Relaxed structures: NbSnTeS2Se

In NbSnTeS2Se, every Nb atom was replaced by V, Zr, Ta or Re. Each began in the structure of NbSnTeS2Se, and the atoms and the lattice relaxed within its symmetry.

NbSnTeS2Se (Cm), relaxed in r2SCAN+rVV10:
{"group": "Cm", "cell": {"a": 12.64, "b": 7.349, "c": 9.093, "beta": 132.33}, "sites": [["Nb", "4b", 0.2279, 0.2482, 0.9884], ["S", "2a", 0.224, 0, 0.1672], ["S", "2a", 0.2757, 0.5, 0.8487], ["S", "4b", 0.486, 0.2552, 0.6922], ["Se", "4b", 0.0183, 0.2476, 0.2946], ["Sn", "2a", 0.0116, 0.5, 0.5038], ["Sn", "2a", 0.0138, 0, 0.5013], ["Te", "2a", 0.1984, 0.5, 0.1881], ["Te", "2a", 0.3122, 0, 0.8406]]}

VSnTeS2Se (Cm), spin-polarized, relaxed in rVV10:
{"group": "Cm", "cell": {"a": 11.924, "b": 7.408, "c": 8.833, "beta": 130.41}, "sites": [["S", "2a", 0.2234, 0, 0.1647], ["S", "2a", 0.2955, 0.5, 0.878], ["S", "4b", 0.4883, 0.2535, 0.7075], ["Se", "4b", 0.0167, 0.2464, 0.2858], ["Sn", "2a", 0.0358, 0.5, 0.5339], ["Sn", "2a", 0.4806, 0.5, 0.4889], ["Te", "2a", 0.1715, 0.5, 0.1444], ["Te", "2a", 0.307, 0, 0.8185], ["V", "4b", 0.2381, 0.2211, 0.9925]]}

ZrSnTeS2Se (Cm), relaxed in rVV10:
{"group": "Cm", "cell": {"a": 12.519, "b": 7.714, "c": 9.109, "beta": 131.67}, "sites": [["S", "2a", 0.2183, 0, 0.1619], ["S", "2a", 0.2839, 0.5, 0.8492], ["S", "4b", 0.4716, 0.2441, 0.6767], ["Se", "4b", 0.0304, 0.2424, 0.3115], ["Sn", "2a", 0.004, 0, 0.5067], ["Sn", "2a", 0.0162, 0.5, 0.5089], ["Te", "2a", 0.1892, 0.5, 0.1877], ["Te", "2a", 0.3187, 0, 0.834], ["Zr", "4b", 0.2328, 0.245, 0.9875]]}

TaSnTeS2Se (Cm), relaxed in rVV10:
{"group": "Cm", "cell": {"a": 12.558, "b": 7.553, "c": 9.354, "beta": 132.16}, "sites": [["S", "2a", 0.065, 0.5, 0.8538], ["S", "2a", 0.4164, 0, 0.138], ["S", "4b", 0.2817, 0.2634, 0.2963], ["Se", "4b", 0.2301, 0.2547, 0.7082], ["Sn", "2a", 0.0041, 0.5, 0.4974], ["Sn", "2a", 0.0337, 0, 0.5106], ["Ta", "4b", 0.239, 0.2507, 0.0158], ["Te", "2a", 0.0122, 0, 0.8117], ["Te", "2a", 0.4669, 0.5, 0.148]]}

ReSnTeS2Se (Cm), relaxed in rVV10:
{"group": "Cm", "cell": {"a": 11.963, "b": 7.18, "c": 9.102, "beta": 130.18}, "sites": [["Re", "4b", 0.254, 0.2964, 0.9963], ["S", "2a", 0.0523, 0.5, 0.8373], ["S", "2a", 0.4168, 0, 0.1313], ["S", "4b", 0.2735, 0.2658, 0.2861], ["Se", "4b", 0.2375, 0.2553, 0.7202], ["Sn", "2a", 0.472, 0, 0.4599], ["Sn", "2a", 0.4818, 0.5, 0.5066], ["Te", "2a", 0.0485, 0, 0.8703], ["Te", "2a", 0.4987, 0.5, 0.1895]]}

VSnTeS2Se (Cm), held on the lattice of NbSnTeS2Se, spin-polarized, relaxed in r2SCAN+rVV10:
{"group": "Cm", "cell": {"a": 12.642, "b": 7.349, "c": 9.085, "beta": 132.28}, "sites": [["S", "2a", 0.2121, 0, 0.1428], ["S", "2a", 0.295, 0.5, 0.888], ["S", "4b", 0.4912, 0.2499, 0.6898], ["Se", "4b", 0.012, 0.2573, 0.3019], ["Sn", "2a", 0.0496, 0.5, 0.5558], ["Sn", "2a", 0.4791, 0.5, 0.4813], ["Te", "2a", 0.1801, 0.5, 0.144], ["Te", "2a", 0.2981, 0, 0.8176], ["V", "4b", 0.2398, 0.2178, 0.9936]]}

VSnTeS2Se (Cm), held on the lattice of NbSnTeS2Se, spin-polarized, relaxed in rVV10:
{"group": "Cm", "cell": {"a": 12.465, "b": 7.559, "c": 9.278, "beta": 131.66}, "sites": [["S", "2a", 0.0695, 0.5, 0.8579], ["S", "2a", 0.3989, 0, 0.1089], ["S", "4b", 0.2919, 0.2583, 0.2999], ["Se", "4b", 0.2213, 0.2604, 0.707], ["Sn", "2a", 0.0215, 0, 0.5181], ["Sn", "2a", 0.4979, 0, 0.4576], ["Te", "2a", 0.0352, 0, 0.851], ["Te", "2a", 0.4694, 0.5, 0.1576], ["V", "4b", 0.2406, 0.2775, 0.0175]]}
